Crystal record: RhAuCu4 (Pmmm)

The starting structure is a calculated one from the Alexandria database (agm005928184).

How was it computed?
VASP relaxed the cell in r2SCAN, with PBE PAW potentials (Cu, Rh_pv, Au), a 500 eV cutoff, Gaussian smearing of 0.1 eV. A copy was also relaxed with the machine-learned potential PET-OMAD-S.

Computing times, on virtual CPUs of a shared Intel Xeon server
Method | k-points | One run
r2SCAN (VASP) | 13×10×5 | not given
r2SCAN (GPAW) | 13×10×5 | 2.7 min on 8 CPUs
PET-OMAD-S | n/a | under 1 s on 1 CPU
One run is the wall time to compute the 6-atom cell from scratch, at fixed geometry with those k-points, plus any analysis of its bands, orbitals and charges, which differs between methods.

The density of states is a broadened average over interpolated bands, and can be 20% or more from the value at the Fermi level itself.

What does the calculation predict?
Property | Method and value
Formation energy (eV/atom) | r2SCAN gives 0.024, PET-OMAD-S gives 0.026
Volume per atom (Å³) | r2SCAN gives 13.00, PET-OMAD-S gives 12.71
Bulk modulus (GPa) | PET-OMAD-S gives 172
Density of states at E_F (states/eV per atom) | r2SCAN gives 0.68

It has no band gap in r2SCAN, and the states at the Fermi level are mainly Rh d and Cu d.

What is known of its stability?
At 0 K, PET-OMAD-S finds no imaginary vibration in a supercell of 48 atoms. In r2SCAN it is unstable against its elements.

Where are the atoms?
The crystal is orthorhombic (Pmmm). Its primitive cell in extended XYZ format, in Å:
6
Lattice="-2.763 0 0 0 -3.3898 0 0 0 8.3253" pbc="T T T"
Cu 0 0 2.631
Cu 0 0 5.695
Cu -1.381 -1.695 1.369
Cu -1.381 -1.695 6.957
Rh 0 0 0
Au -1.381 -1.695 4.163